HfZr3Ti3Mg (P3m1)

This crystal was built from HfZr6In (P-6m2) by making a 2 + 2 superlattice of Zr and Ti (0001) planes, then replacing In by Mg.

The geometry is from r2SCAN (VASP, 450 eV cutoff) under symmetry constraints. Values from PBEsol (GPAW), the machine-learned potential PET-MAD-S 1.6 and SOGGA (VASP) follow a separate relaxation.

Computing times, on virtual CPUs of a shared Intel Xeon server
Method | k-points | One run
r2SCAN (VASP) | 6×6×3 | not given
PBEsol (GPAW) | 6×6×3 | 4.6 min on 8 CPUs
SOGGA (VASP) | 6×6×3 | not given
PET-MAD-S 1.6 | n/a | under 1 s on 1 CPU
One run is the wall time to compute the 16-atom cell from scratch, at fixed geometry with those k-points, plus any analysis of its bands, orbitals and charges, which differs between methods.

SOGGA is a GGA for solids, which keeps the gradient expansion to second order. The density of states is a broadened average over interpolated bands, and can be 20% or more from the value at the Fermi level itself.

data_HfZr3Ti3Mg
_symmetry_space_group_name_H-M 'P3m1'
_symmetry_Int_Tables_number 156
_cell_length_a 6.219
_cell_length_b 6.219
_cell_length_c 9.9
_cell_angle_alpha 90
_cell_angle_beta 90
_cell_angle_gamma 120
loop_
_atom_site_label
_atom_site_fract_x
_atom_site_fract_y
_atom_site_fract_z
Ti1 0.1729 0.3457 0.0104
Zr1 0.1677 0.3354 0.4893
Ti2 0.5029 0.0058 0.2432
Zr2 0.5016 0.0032 0.7575
Mg1 0 0 0.2374
Mg2 0 0 0.7635
Hf1 0.6667 0.3333 0.0099
Hf2 0.6667 0.3333 0.488

At 0 K, PET-MAD-S 1.6 finds no imaginary vibration in a supercell of 64 atoms. In r2SCAN it is unstable against its elements.

Method | Formation energy (eV/atom) | Volume per atom (Å³) | Bulk modulus (GPa) | Density of states within 0.4 eV of E_F (states/eV per atom)
r2SCAN | 0.091 | 20.73 | n/a | 1.06
PBEsol | 0.084 | 19.97 | n/a | 1.17
PET-MAD-S 1.6 | 0.090 | 20.94 | 81 | n/a
SOGGA | 0.091 | 19.92 | n/a | 1.16

It has no band gap in r2SCAN, and the states at the Fermi level are mainly Ti d and Zr d.